Relaxed structures from a DFT study of interstitial As in AlN (P63mc)

They can include metastable forms and reference structures, such as a clean host or a free molecule. Learned potentials proposed many of the starting structures, and made any amorphous part.

A periodic cell (Al32AsN32, charge -1), relaxed in DD-RSH-CAM:
65
Lattice="7.7677 2.6908 -4.9791 -1.5535 8.0724 -4.9791 7.7677 2.6908 4.9791" pbc="T T T"
N 4.671 9.74 -8.291
N 7.789 9.877 -8.05
Al 6.2 9.016 -7.476
N 7.771 6.282 -5.61
N 4.686 6.359 -5.57
N 3.137 8.885 -5.617
N 9.315 8.977 -5.57
N 10.891 11.634 -5.602
N 6.251 8.917 -5.538
Al 12.501 12.45 -5.186
Al 7.88 4.497 -5.105
Al 6.251 7.14 -4.958
Al 0.063 7.187 -4.973
Al 3.122 7.161 -4.968
Al 9.275 7.191 -4.998
Al 7.775 9.892 -4.989
Al 10.858 9.89 -4.981
Al 4.658 9.631 -4.813
Al 6.173 3.544 -3.279
N 4.564 4.52 -3.319
N 7.863 4.497 -3.232
N 1.547 4.5 -3.09
N 10.925 4.494 -3.1
N 3.114 7.138 -3.075
N 6.253 7.102 -3.065
N 9.302 7.177 -3.102
N 7.803 9.862 -3.092
N 10.859 9.891 -3.103
N 14 9.885 -3.081
N 4.749 9.666 -2.868
N 12.305 7.316 -2.843
Al 0.001 3.61 -2.497
Al 3.124 3.624 -2.532
Al 9.354 3.599 -2.512
Al 4.688 6.204 -2.492
Al 7.79 6.222 -2.487
Al 1.56 6.276 -2.479
Al 10.827 6.274 -2.472
Al 3.109 8.91 -2.474
Al 6.328 8.877 -2.452
Al 9.352 8.966 -2.504
Al 12.422 9.084 -2.455
Al 10.919 11.672 -2.527
As 6.477 3.726 -1.038
N 1.662 0.895 -0.613
N 3.023 3.648 -0.642
N 9.509 3.609 -0.596
N 4.638 6.308 -0.562
N 10.849 6.26 -0.61
N 7.889 6.384 -0.583
N 6.347 8.916 -0.594
N 9.373 8.99 -0.608
N 14.02 6.264 -0.492
Al 12.392 7.228 -0.222
Al 3.249 1.866 -0.017
Al 10.995 4.504 0.007
Al 6.259 7.144 0.009
Al 9.385 7.25 0.011
Al 8.142 4.669 0.089
Al 4.436 4.581 0.178
N 5.48 3.166 0.424
N 7.824 4.491 1.927
N 10.914 4.508 1.896
Al 6.15 3.529 2.178
Al 9.387 3.572 2.499

A periodic cell (Al32AsN32, charge -2, net moment 1 μB), relaxed in DD-RSH-CAM:
65
Lattice="7.7677 2.6908 -4.9791 -1.5535 8.0724 -4.9791 7.7677 2.6908 4.9791" pbc="T T T"
N 4.677 9.754 -8.248
N 7.787 9.87 -8.076
Al 6.215 9.005 -7.486
N 4.691 6.342 -5.574
N 7.771 6.279 -5.609
N 3.145 8.842 -5.617
N 6.25 8.909 -5.555
N 9.313 8.976 -5.565
N 10.861 11.668 -5.574
Al 7.876 4.484 -5.114
Al 12.475 12.475 -5.15
Al 3.11 7.126 -4.969
Al 6.251 7.137 -4.974
Al 0.069 7.168 -4.987
Al 9.28 7.191 -5.012
Al 7.771 9.887 -4.999
Al 10.839 9.914 -4.979
Al 4.656 9.601 -4.819
N 4.572 4.518 -3.281
Al 6.193 3.556 -3.182
N 7.867 4.504 -3.234
N 1.542 4.527 -3.059
N 10.936 4.505 -3.115
N 3.106 7.148 -3.073
N 6.238 7.113 -3.092
N 9.311 7.179 -3.124
N 7.801 9.86 -3.09
N 10.86 9.884 -3.102
N 14.002 9.882 -3.092
N 12.319 7.337 -2.916
N 4.742 9.652 -2.879
Al 3.104 3.616 -2.533
Al 9.367 3.593 -2.54
Al 4.676 6.225 -2.495
Al 7.786 6.242 -2.515
Al 1.553 6.289 -2.473
Al 10.854 6.295 -2.502
Al 9.351 8.955 -2.494
Al 12.426 9.077 -2.464
Al 10.926 11.656 -2.515
Al 3.099 8.922 -2.45
Al 6.319 8.882 -2.445
As 6.525 3.764 -0.943
N 9.514 3.543 -0.668
N 3.024 3.653 -0.652
N 10.916 6.3 -0.662
N 7.828 6.427 -0.657
N 1.674 0.888 -0.602
N 4.614 6.339 -0.581
N 6.317 8.94 -0.588
N 9.371 8.944 -0.6
N 14.021 6.264 -0.48
Al 12.424 7.221 -0.184
Al 3.29 1.876 -0.026
Al 10.898 4.554 0.032
Al 9.379 7.146 0.025
Al 6.243 7.155 -0.012
Al 4.459 4.59 0.132
Al 8.278 4.75 0.151
N 5.424 3.104 0.404
N 10.941 4.493 1.943
N 7.781 4.459 1.987
Al 6.13 3.515 2.154
Al 9.383 3.579 2.509
Al 7.773 6.285 2.48

A periodic cell (Al32AsN32, charge -3), relaxed in DD-RSH-CAM:
65
Lattice="7.7677 2.6908 -4.9791 -1.5535 8.0724 -4.9791 7.7677 2.6908 4.9791" pbc="T T T"
N 8.058 9.816 -8.005
As 5.106 9.64 -7.878
Al 6.867 8.622 -7.189
N 10.843 11.611 -5.7
N 7.854 6.248 -5.561
N 4.713 6.275 -5.551
N 9.417 8.954 -5.561
N 3.078 8.967 -5.533
N 6.42 8.88 -5.381
Al 4.72 9.861 -5.123
Al 12.249 12.689 -5.052
Al 3.165 7.178 -4.99
Al 9.393 7.164 -4.991
Al 7.766 4.462 -4.931
Al 0.004 7.135 -4.908
Al 6.271 7.096 -4.894
Al 7.891 9.901 -4.894
Al 10.92 9.923 -4.931
Al 4.666 4.361 -4.826
N 1.667 4.449 -3.074
N 10.854 4.526 -3.107
N 9.335 7.198 -3.105
N 12.408 7.218 -3.107
N 3.212 7.259 -3.11
N 4.679 9.885 -3.145
N 7.792 4.55 -3.049
N 6.296 7.21 -3.029
N 14.197 9.685 -3.025
N 7.804 9.822 -3.029
N 10.856 9.859 -3.049
N 4.669 4.855 -2.912
Al 3.319 3.494 -2.602
Al 3.095 9.019 -2.569
Al 9.348 3.562 -2.459
Al 6.106 3.758 -2.503
Al 1.812 6.249 -2.484
Al 7.82 6.308 -2.451
Al 10.876 6.308 -2.509
Al 6.236 8.986 -2.511
Al 9.348 8.955 -2.451
Al 12.49 9.004 -2.459
Al 10.7 11.716 -2.505
Al 4.729 6.506 -2.364
N 10.827 6.335 -0.672
N 14.033 6.375 -0.721
N 3.168 3.582 -0.618
N 9.376 3.589 -0.573
N 6.227 3.658 -0.553
N 7.805 6.295 -0.563
N 6.252 8.977 -0.642
N 9.351 8.973 -0.564
N 1.522 0.848 -0.479
N 4.713 6.374 -0.48
Al 3.096 1.798 -0.016
Al 4.677 4.535 -0.016
Al 7.819 4.477 -0.01
Al 9.357 7.184 0.007
Al 6.276 7.237 0.071
Al 11.009 4.585 0.153
N 12.421 5.413 1.155
N 7.774 4.396 1.87
N 10.582 4.336 2.067
Al 6.19 3.617 2.41
Al 7.948 6.114 2.496
Al 9.183 3.458 2.615

A periodic cell (Al32AsN32, charge -2, net moment 1 μB), relaxed in DD-RSH-CAM:
65
Lattice="7.7677 2.6908 -4.9791 -1.5535 8.0724 -4.9791 7.7677 2.6908 4.9791" pbc="T T T"
N 7.946 9.824 -8
As 4.766 9.845 -7.943
Al 6.608 8.771 -7.268
N 10.854 11.524 -5.752
N 4.725 6.268 -5.541
N 7.852 6.272 -5.548
N 9.394 8.944 -5.548
N 3.094 8.913 -5.441
N 6.352 8.919 -5.432
Al 12.254 12.685 -5.236
Al 9.408 7.155 -4.997
Al 4.711 9.867 -5.049
Al 4.746 4.402 -4.885
Al 7.799 4.485 -4.937
Al -0.004 7.148 -4.918
Al 3.161 7.114 -4.945
Al 6.277 7.124 -4.908
Al 7.869 9.881 -4.908
Al 10.917 9.881 -4.94
N 1.684 4.439 -3.069
N 10.878 4.515 -3.095
N 3.177 7.181 -3.093
N 9.358 7.187 -3.11
N 12.429 7.203 -3.094
N 4.685 9.882 -3.113
N 7.861 4.582 -3.031
N 6.287 7.209 -3.033
N 7.8 9.831 -3.032
N 10.865 9.787 -3.034
N 14.132 9.777 -3.022
N 4.754 4.774 -2.904
Al 3.363 3.468 -2.625
Al 3.099 8.966 -2.598
Al 0.151 3.507 -2.464
Al 1.724 6.233 -2.465
Al 7.846 6.344 -2.451
Al 10.896 6.297 -2.496
Al 9.331 8.918 -2.451
Al 6.24 8.983 -2.499
Al 9.38 3.581 -2.449
Al 4.716 6.454 -2.37
Al 12.489 8.967 -2.447
Al 6.267 3.943 -2.321
Al 10.626 11.492 -2.33
N 14.11 6.408 -0.769
N 10.83 6.334 -0.663
N 3.193 3.568 -0.618
N 9.39 3.582 -0.561
N 7.801 6.311 -0.56
N 6.229 8.989 -0.628
N 9.335 8.97 -0.562
N 1.548 0.858 -0.478
N 6.283 3.674 -0.46
N 4.717 6.342 -0.483
Al 3.108 1.799 0.008
Al 4.681 4.524 0.012
Al 7.874 4.514 0.038
Al 9.366 7.18 0.02
Al 11.009 4.493 0.088
Al 6.261 7.236 0.059
N 12.389 5.424 0.843
N 7.822 4.465 1.889
N 10.691 4.306 2.088
Al 6.238 3.642 2.383
Al 9.22 3.494 2.615

A periodic cell (Al32AsN32, charge +5), relaxed in DD-RSH-CAM:
65
Lattice="7.7677 2.6908 -4.9791 -1.5535 8.0724 -4.9791 7.7677 2.6908 4.9791" pbc="T T T"
N 4.696 9.802 -8.116
N 7.791 9.788 -8.068
Al 6.223 8.937 -7.453
N 4.643 6.221 -5.561
N 3.063 8.897 -5.617
N 6.197 8.929 -5.56
N 9.306 8.924 -5.558
N 10.92 11.623 -5.625
N 7.756 6.093 -5.219
Al 3.088 7.132 -5.007
Al 6.128 7.173 -5.031
Al 9.381 7.169 -5.033
Al 4.607 9.827 -5.046
Al 7.752 9.822 -5.012
Al 10.869 9.845 -5.041
Al 12.459 12.463 -5.012
Al -0.01 7.144 -4.936
Al 7.758 5.968 -3.354
N 4.577 9.841 -3.162
N 4.689 4.441 -3.102
N 10.847 4.445 -3.106
N 3.111 7.117 -3.12
N 12.35 7.159 -3.106
N 7.764 9.776 -3.098
N 10.939 9.859 -3.146
N 1.626 4.449 -3.036
N 6.32 7.157 -3.013
N 9.194 7.151 -3.002
N 13.941 9.834 -3.027
Al 6.094 9.033 -2.665
Al 9.437 9.028 -2.662
N 7.779 4.362 -2.646
Al 3.154 3.526 -2.474
Al 6.161 3.479 -2.501
Al 9.397 3.479 -2.473
Al 1.581 6.232 -2.474
Al 4.668 6.222 -2.498
Al 10.839 6.22 -2.484
Al 3.072 8.91 -2.534
Al 12.41 8.917 -2.472
Al 10.909 11.624 -2.531
Al 7.769 7.67 -1.571
As 0.007 1.738 -0.841
N 1.534 0.848 -0.651
Al 7.766 4.487 -0.727
N 14.026 6.216 -0.662
N 6.313 8.829 -0.712
N 9.217 8.835 -0.714
N 3.087 3.531 -0.588
N 6.165 3.544 -0.569
N 4.617 6.216 -0.623
N 10.949 6.219 -0.608
N 9.366 3.541 -0.537
N 7.775 6.332 -0.234
Al 3.128 1.77 -0.001
Al 4.626 4.443 -0.02
Al 10.931 4.433 -0.023
Al 12.452 7.138 0.009
Al 6.001 7.12 0.115
Al 9.549 7.131 0.11
Al 7.783 6.28 1.8
N 10.922 4.45 1.865
Al 6.082 3.526 2.313
Al 9.428 3.506 2.315
N 7.766 4.481 2.325

A periodic cell (Al32AsN32, charge +5), relaxed in HSE06:
65
Lattice="7.7677 2.6908 -4.9791 -1.5535 8.0724 -4.9791 7.7677 2.6908 4.9791" pbc="T T T"
N 4.696 9.878 -8.094
N 7.739 9.864 -8.074
Al 6.215 8.939 -7.471
N 3.17 8.884 -5.682
N 4.635 6.243 -5.572
N 7.723 6.186 -5.575
N 6.202 8.932 -5.577
N 9.269 9.059 -5.624
N 10.845 11.669 -5.527
Al 9.242 7.349 -5.153
As 7.641 4.443 -5.08
Al 3.082 7.144 -4.989
Al 6.111 7.182 -4.962
Al 4.643 9.825 -4.985
Al 7.703 9.838 -4.952
Al 10.861 9.855 -5.004
Al 12.425 12.481 -4.982
Al 4.613 4.532 -4.891
Al 9.725 5.332 -3.984
N 7.904 4.533 -3.25
N 9.342 7.034 -3.171
N 12.403 7.148 -3.051
N 3.082 7.184 -3.095
N 6.177 7.151 -3.088
N 4.622 9.84 -3.085
N 7.742 9.793 -3.07
N 10.857 9.778 -3.126
N 13.943 9.854 -3.089
N 1.483 4.501 -3.035
N 4.664 4.481 -3.03
N 10.806 4.524 -2.831
Al 3.055 3.659 -2.594
Al 11.014 11.532 -2.612
Al 1.532 6.317 -2.536
Al 4.621 6.289 -2.464
Al 6.166 8.935 -2.49
Al 9.315 8.938 -2.509
Al 12.419 8.943 -2.493
Al 3.083 8.958 -2.48
Al 6.14 3.524 -2.445
Al 7.691 6.34 -2.447
Al 9.347 3.447 -2.318
Al 10.983 6.338 -2.224
Al 3.19 1.687 -0.927
N 1.442 0.95 -0.601
N 6.168 3.561 -0.588
N 4.611 6.228 -0.585
N 7.737 6.257 -0.593
N 13.959 6.275 -0.597
N 6.191 8.947 -0.603
N 9.286 8.951 -0.615
N 2.955 3.496 -0.531
N 9.265 3.578 -0.468
N 10.855 6.281 -0.398
Al 4.609 4.455 0.032
Al 7.693 4.483 0.01
Al 6.155 7.15 -0.005
Al 9.251 7.187 0.041
Al 7.73 9.801 0.007
Al 10.856 4.454 0.054
N 7.704 4.474 1.9
N 10.868 4.442 2.096
Al 9.206 3.51 2.314
Al 6.172 3.547 2.396
Al 7.702 6.265 2.41

A periodic cell (Al32AsN32, charge +5), relaxed in DD-RSH-CAM:
65
Lattice="7.7677 2.6908 -4.9791 -1.5535 8.0724 -4.9791 7.7677 2.6908 4.9791" pbc="T T T"
N 4.692 9.875 -8.095
N 7.739 9.862 -8.074
Al 6.214 8.939 -7.471
N 3.165 8.886 -5.681
N 4.631 6.244 -5.57
N 7.719 6.186 -5.582
N 6.201 8.932 -5.577
N 9.27 9.046 -5.623
N 10.849 11.666 -5.525
Al 9.246 7.338 -5.153
As 7.657 4.45 -5.086
Al 3.08 7.148 -4.987
Al 6.108 7.181 -4.962
Al 4.64 9.821 -4.984
Al 7.706 9.832 -4.955
Al 10.857 9.85 -5.003
Al 12.426 12.485 -4.982
Al 4.62 4.533 -4.892
Al 9.717 5.345 -3.976
N 7.922 4.54 -3.263
N 9.344 7.037 -3.165
N 3.078 7.184 -3.093
N 6.175 7.152 -3.088
N 4.62 9.844 -3.084
N 7.74 9.792 -3.075
N 10.857 9.783 -3.124
N 13.942 9.854 -3.088
N 1.487 4.496 -3.039
N 4.659 4.481 -3.032
N 12.407 7.15 -3.047
N 10.804 4.531 -2.837
Al 3.054 3.654 -2.589
Al 11.005 11.536 -2.606
Al 1.53 6.312 -2.535
Al 4.62 6.289 -2.464
Al 7.689 6.343 -2.451
Al 6.164 8.937 -2.49
Al 9.315 8.943 -2.507
Al 12.418 8.946 -2.492
Al 3.08 8.96 -2.48
Al 6.121 3.514 -2.44
Al 9.353 3.446 -2.322
Al 10.991 6.339 -2.22
Al 3.186 1.688 -0.911
N 1.44 0.945 -0.608
N 6.17 3.56 -0.586
N 4.611 6.231 -0.586
N 7.733 6.257 -0.599
N 13.976 6.284 -0.591
N 6.189 8.947 -0.603
N 9.286 8.949 -0.613
N 2.96 3.494 -0.525
N 9.265 3.572 -0.472
N 10.86 6.284 -0.396
Al 4.613 4.46 0.035
Al 7.698 4.485 0.007
Al 10.856 4.454 0.046
Al 6.155 7.151 -0.004
Al 9.25 7.183 0.037
Al 7.728 9.798 0.007
N 7.706 4.473 1.895
N 10.861 4.442 2.094
Al 9.203 3.506 2.318
Al 6.175 3.55 2.399
Al 7.702 6.265 2.403
